Relaxed structures: PbSnSe2

The amount of Cl in PbSnSe2 was varied, by putting it in place of one Se atom (next to 1 Pb and 5 Sn) in cells of 32, 16 and 8 atoms. In each cell the atoms and the lattice relaxed.

Cl substituting for Se (next to 1 Pb and 5 Sn) in PbSnSe2 (P4/nmm), 6.25% Cl, relaxed in PBEsol:
32
Lattice="0.0009 0.003 -8.5454 8.5438 0.0006 -0.0009 -4.2723 -12.0654 -4.2681" pbc="T T T"
Se 0.001 -10.509 -11.754
Se 4.274 -10.453 -11.751
Pb -2.131 -10.548 -9.618
Pb 2.129 -10.547 -9.619
Se -2.122 -7.495 -9.595
Se 2.138 -7.495 -9.615
Sn 2.062 -4.543 -9.585
Sn 6.475 -4.542 -9.577
Se 0.002 -10.537 -7.477
Se 4.272 -10.51 -7.482
Sn -0.013 -7.579 -7.488
Sn 4.274 -7.529 -7.487
Se 0 -4.552 -7.483
Se 4.282 -4.564 -7.454
Pb -0.001 -1.473 -7.486
Pb 4.273 -1.505 -7.49
Pb -2.139 -10.549 -5.351
Pb 2.136 -10.55 -5.35
Se -2.126 -7.497 -5.35
Sn 2.097 -4.544 -5.41
Sn 6.441 -4.543 -5.42
Se 2.142 -7.496 -5.331
Se 2.134 -1.562 -5.349
Se 6.407 -1.562 -5.348
Sn 4.258 -7.611 -3.217
Sn 0.001 -7.531 -3.214
Se 0.009 -4.565 -3.178
Cl 4.271 -4.52 -3.215
Pb 0.001 -1.507 -3.217
Pb 4.271 -1.451 -3.214
Se 2.131 -1.563 -1.071
Se 6.409 -1.563 -1.073

Cl substituting for Se (next to 1 Pb and 5 Sn) in PbSnSe2 (P4/nmm), 6.25% Cl, relaxed in r2SCAN (doubtful: the cells may differ in a second way, such as a distortion that only some of them made, so their differences needn't come from the stated change):
32
Lattice="-0.0001 0.0743 -8.7653 8.6823 -0.0191 0.0001 -4.3142 -12.2188 -4.2778" pbc="T T T"
Se 0.04 -10.653 -11.947
Se 4.411 -10.535 -11.945
Sn 6.666 -4.48 -9.86
Pb -2.106 -10.592 -9.781
Pb 2.187 -10.593 -9.786
Se 2.411 -7.608 -9.793
Sn 1.998 -4.445 -9.844
Se -2.133 -7.62 -9.529
Sn 4.373 -7.601 -7.731
Se -0.118 -4.53 -7.723
Pb -0.027 -1.413 -7.689
Pb 4.342 -1.44 -7.741
Se 0.069 -10.662 -7.564
Se 4.381 -10.701 -7.564
Sn -0.114 -7.65 -7.573
Se 4.351 -4.621 -7.425
Sn 2.216 -4.489 -5.584
Sn 6.491 -4.488 -5.629
Se 2.187 -1.617 -5.498
Se 6.495 -1.605 -5.486
Pb -2.146 -10.617 -5.412
Pb 2.228 -10.64 -5.406
Se -1.917 -7.633 -5.422
Se 2.205 -7.658 -5.154
Sn 0.04 -7.627 -3.355
Cl 4.105 -4.509 -3.413
Pb 0 -1.471 -3.352
Pb 4.324 -1.43 -3.305
Sn 4.225 -7.752 -3.183
Se 0.024 -4.65 -3.039
Se 6.534 -1.657 -1.108
Se 2.144 -1.636 -1.092

Cl substituting for Se (next to 1 Pb and 5 Sn) in PbSnSe2 (P4/nmm), 12.5% Cl, relaxed in PBEsol:
16
Lattice="-4.3357 -0.0098 -4.2507 4.3282 -0.0152 -4.2432 0.0077 -12.0821 -0.0352" pbc="T T T"
Se -0.013 -10.529 -7.479
Sn -0.004 -7.67 -7.381
Cl 0.026 -4.535 -7.358
Pb -0.008 -1.441 -7.401
Se 2.067 -7.528 -5.414
Pb -2.174 -10.576 -5.335
Pb 2.141 -10.581 -5.323
Se -2.078 -7.527 -5.348
Sn -2.117 -4.563 -5.252
Se -2.179 -1.569 -5.299
Se 2.152 -1.572 -5.289
Sn 2.112 -4.568 -5.224
Se -0.025 -4.585 -3.299
Se -0.021 -10.537 -3.219
Sn -0.057 -7.559 -3.234
Pb -0.022 -1.511 -3.165

Cl substituting for Se (next to 1 Pb and 5 Sn) in PbSnSe2 (P4/nmm), 12.5% Cl, relaxed in r2SCAN (doubtful: the cells may differ in a second way, such as a distortion that only some of them made, so their differences needn't come from the stated change):
16
Lattice="-4.4548 0.0187 -4.3899 4.3964 -0.1218 -4.33 0.1959 -12.2829 -0.1469" pbc="T T T"
Se 0.091 -10.784 -7.855
Sn 0.12 -7.901 -7.627
Pb -0.033 -1.511 -7.558
Cl 0.211 -4.612 -7.276
Se 2.222 -7.847 -5.863
Pb 2.304 -10.774 -5.556
Pb -2.055 -10.747 -5.594
Se -1.768 -7.801 -5.58
Sn -2.105 -4.57 -5.587
Se -2.221 -1.699 -5.48
Se 2.121 -1.747 -5.404
Sn 2.106 -4.574 -5.125
Se -0.198 -4.688 -3.607
Se 0.158 -10.817 -3.44
Sn -0.067 -7.649 -3.404
Pb -0.093 -1.51 -3.214

Cl substituting for Se (next to 1 Pb and 5 Sn) in PbSnSe2 (P4/nmm), 25% Cl, relaxed in PBEsol:
8
Lattice="-4.2902 0 0 0 0 -4.2902 0 -12.1176 0" pbc="T T T"
Se 0 -10.54 -3.218
Sn 0 -7.669 -3.218
Cl 0 -4.519 -3.218
Pb 0 -1.442 -3.218
Pb -2.145 -10.567 -1.073
Se -2.145 -7.579 -1.073
Sn -2.145 -4.526 -1.073
Se -2.145 -1.627 -1.073

Cl substituting for Se (next to 1 Pb and 5 Sn) in PbSnSe2 (P4/nmm), 25% Cl, relaxed in r2SCAN:
8
Lattice="-4.3106 0 0 0 0 -4.3106 0 -12.6993 0" pbc="T T T"
Se 0 -10.904 -3.233
Sn 0 -8.083 -3.233
Cl 0 -4.461 -3.233
Pb 0 -1.385 -3.233
Pb -2.155 -11.092 -1.078
Se -2.155 -8.248 -1.078
Sn -2.155 -4.684 -1.078
Se -2.155 -1.941 -1.078
